In4NPSb2 (P3m1)

This crystal was derived from Ga4NPAs2 (P3m1; itself made from GaN by substitution) by replacing Ga by In, then replacing As by Sb.

We optimised the atoms and lattice with plane-wave PBEsol in GPAW, keeping the symmetry. For comparison we relaxed it with the machine-learned potential PET-MAD-S 1.6 and r2SCAN (VASP).

Computing times, on virtual CPUs of a shared Intel Xeon server
Method | k-points | One run
PBEsol (GPAW) | 10×10×3 | 2.4 min on 8 CPUs
r2SCAN (VASP) | 10×10×3 | not given
TASK (VASP) | 10×10×3 | not given
HSE06 (VASP) | 6×6×2 | not given
PET-MAD-S 1.6 | n/a | under 1 s on 1 CPU
One run is the wall time to compute the 8-atom cell from scratch, at fixed geometry with those k-points, plus any analysis of its bands, orbitals and charges, which differs between methods.

A machine-learned potential finds that this structure, once disturbed, distorts and gains at least 58 meV per atom. The formation energy's elemental references include orthorhombic P. The density of states is a broadened average over interpolated bands, and can be 20% or more from the value at the Fermi level itself.

The crystal is trigonal (P3m1). Its primitive cell in JSON:
{"lattice_angstrom": [[4.1889, 0.0, 0.0], [-2.0945, 3.6277, 0.0], [0.0, 0.0, 14.0947]], "species": ["N", "P", "In", "In", "In", "In", "Sb", "Sb"], "fractional": [[0.6667, 0.3333, 0.2001], [0.0, 0.0, 0.414], [0.0, 0.0, 0.2307], [0.6667, 0.3333, 0.4698], [0.0, 0.0, 0.7597], [0.6667, 0.3333, 0.0486], [0.0, 0.0, 0.9561], [0.6667, 0.3333, 0.6711]]}

Formation energy (eV/atom): PBEsol gives 0.143, PET-MAD-S 1.6 gives 0.014, r2SCAN gives 0.023
Volume per atom (Å³): PBEsol gives 26.77, PET-MAD-S 1.6 gives 27.10, r2SCAN gives 27.40
Bulk modulus (GPa): PET-MAD-S 1.6 gives 57
Density of states at E_F (states/eV per atom): PBEsol gives 0.20, r2SCAN gives 0.16

It has no band gap in PBEsol.

At 0 K, PET-MAD-S 1.6 finds no imaginary vibration in a supercell of 32 atoms. In PBEsol it is unstable against its elements.